Monoclinic RhAlBr6 from first principles

This crystal was derived from RhAlCl6 (C2) by replacing Cl by Br.

HSE06+D3: hybrid DFT (VASP), gave the structure
r2SCAN+D3(BJ): meta-GGA DFT (our DFT code), relaxed for itself
SevenNet-0+D3(BJ): machine-learned potential, relaxed for itself

Computing times, on virtual CPUs of a shared AMD EPYC server
Method | k-points | One run
HSE06+D3 (VASP) | 2×2×2 | not given
r2SCAN+D3(BJ) (our DFT code) | 5×5×5 | 85 s on 1 CPU
r2SCAN (GPAW) | 5×5×5 | not given
mBEEF (VASP) | 5×5×5 | not given
DD-RSH-CAM (our DFT code) | 3×3×3 | 77 s on 1 CPU
HSE06+BSE (VASP) | 6×6×5 | not given
SevenNet-0+D3(BJ) | n/a | under 1 s on 1 CPU
PBEsol+DMFT (w2dynamics) | 6×6×6 | not given
One run is the wall time to compute the 8-atom cell from scratch, at fixed geometry with those k-points, plus any analysis of its bands, orbitals and charges, which differs between methods. One run of DD-RSH-CAM (our DFT code) leaves out the run for its permittivity. Semilocal runs correct the energies, forces and stresses of HSE06+D3 (VASP) for a coarse k-mesh, and a single run's time leaves them out. The time of a method with +BSE in its name includes its semilocal bands and screening, but not the run whose gap it borrows. DMFT's k-points and times are for primitive cells, which can have fewer atoms, and one run covers its bands and all the iterations of its loop.

The formation energy's elemental references include the Br2 molecule. HSE06+D3 (VASP): In tests on layered crystals, this functional mostly had a layer's own lattice within 1%, but put the layers 2 to 3% too far apart. The HSE06+D3 k-mesh is coarse, which can put its gap about 0.1 eV off.

Property | HSE06+D3 | r2SCAN+D3(BJ) | SevenNet-0+D3(BJ)
Band gap (eV) | 3.03 | 1.84 | n/a
Formation energy (eV/atom) | n/a | −1.127 | −1.010
Volume per atom (Å³) | 27.40 | 26.56 | 26.82
Bulk modulus (GPa) | n/a | n/a | 15
Shear modulus (GPa) | n/a | n/a | 8
Highest TO phonon at Γ (cm⁻¹) | 317 | 311 | 267

In HSE06+D3 the gap is indirect; the valence edge is mainly Br p and Rh d. The hybrid DD-RSH-CAM in our DFT code disagrees on the band gap, giving 4.19 eV. Dynamical mean-field theory (PBEsol+DMFT in w2dynamics; U = 4.5 eV and J = 0.67 eV on Rh d; a static U of 3 eV on Br p) describes the paramagnet at 600 K. Such results depend on U and J, and a gap is typically 0.6 eV off. The paramagnet is an insulator, whose states are 50% Rh d just below the gap and 48% just above. It has a gap of about 1.9 eV and no large unscreened d moment. Excitons were added by the Bethe-Salpeter equation (HSE06+BSE, in VASP), on r2SCAN bands moved rigidly to the gap of HSE06+D3. In tests, such excitons' binding energies lay 10 to 90% above those of published calculations. The ions are held still. In a polar crystal their screening weakens the real binding, at times severalfold if it is well under 1 eV. HSE06's gap is often 1 to 3 eV too narrow in a wide-gap crystal, and about 1 eV in a thin film, which puts the excitons too low by as much, and an index up to 15% too high. In HSE06+BSE, the lowest direct exciton's binding energy is 1.76 eV and the lowest bright exciton's energy is 2.64 eV. The binding energy counts from the smallest direct gap, and that exciton is dark or weak.

At 0 K, HSE06+D3 finds no imaginary vibration at the zone centre.

The crystal is monoclinic (C2). Its primitive cell in POSCAR format:
RhAlBr6
1.0
3.1627 -5.4769 0.0247
3.1627 5.4769 0.0247
-2.0447 0 6.3103
Al Br Rh
1 6 1
Direct
0 0 0
0.0466 0.3816 0.2241
0.6184 0.9534 0.7759
0.265 0.2423 0.7774
0.7577 0.735 0.2226
0.4052 0.0933 0.2227
0.9067 0.5948 0.7773
0.6666 0.3334 0

Al has 6 Br at 2.49 Å; Rh has 6 Br at 2.47 to 2.48 Å.